Li4Sn2SO5 (Cm)

This crystal was built from Li2GeO3 (Cmc21) by replacing Ge by Sn, then replacing 16.7% of the O by S in an ordered pattern.

The geometry is from PBEsol (VASP, 520 eV cutoff) under symmetry constraints. Single-point runs followed with the hybrid HSE06 (VASP). Values from the machine-learned potential MACE-MPA-0+D3(BJ) follow a separate relaxation.

Computing times, on virtual CPUs of a shared Intel Xeon server
Method | k-points | One run
PBEsol (VASP) | 5×5×5 | 2.8 min on 1 CPU
HSE06 (VASP) | 3×3×3 | 3.5 min on 8 CPUs
MACE-MPA-0+D3(BJ) | n/a | under 1 s on 1 CPU
One run is the wall time to compute the 12-atom cell from scratch, at fixed geometry with those k-points, plus any analysis of its bands, orbitals and charges, which differs between methods.

The formation energy's elemental references include the S8 molecule.

The crystal is monoclinic (Cm). Its primitive cell in POSCAR format:
Li4Sn2SO5
1.0
5.1734 -2.8768 0.0095
5.1734 2.8768 -0.0095
0 -0.0172 5.3548
Li S O Sn
4 1 5 2
Direct
0.5689 0.8426 0.4662
0.4674 0.1623 0.973
0.8377 0.5326 0.973
0.1574 0.4311 0.4662
0.1824 0.8176 0.5925
0.1671 0.4994 0.1115
0.5006 0.8329 0.1115
0.8377 0.1623 0.1171
0.494 0.174 0.6056
0.826 0.506 0.6056
0.189 0.8111 0.0475
0.7718 0.2282 0.4941

At 0 K, MACE-MPA-0+D3(BJ) finds no imaginary vibration in a supercell of 24 atoms. Its PBEsol energy of mixing from Li2SnO3 and Li2SnS3 in the Cmc21 structure is +36 meV/atom.

Property | Method and value
Band gap (eV) | PBEsol gives 2.02, HSE06 gives 3.46
Formation energy (eV/atom) | PBEsol gives −1.651, MACE-MPA-0+D3(BJ) gives −1.779
Volume per atom (Å³) | PBEsol gives 13.28, MACE-MPA-0+D3(BJ) gives 13.22
Bulk modulus (GPa) | MACE-MPA-0+D3(BJ) gives 54

In PBEsol the gap is indirect; the valence edge is mainly O p and S p; the conduction edge is mainly O p and Sn s.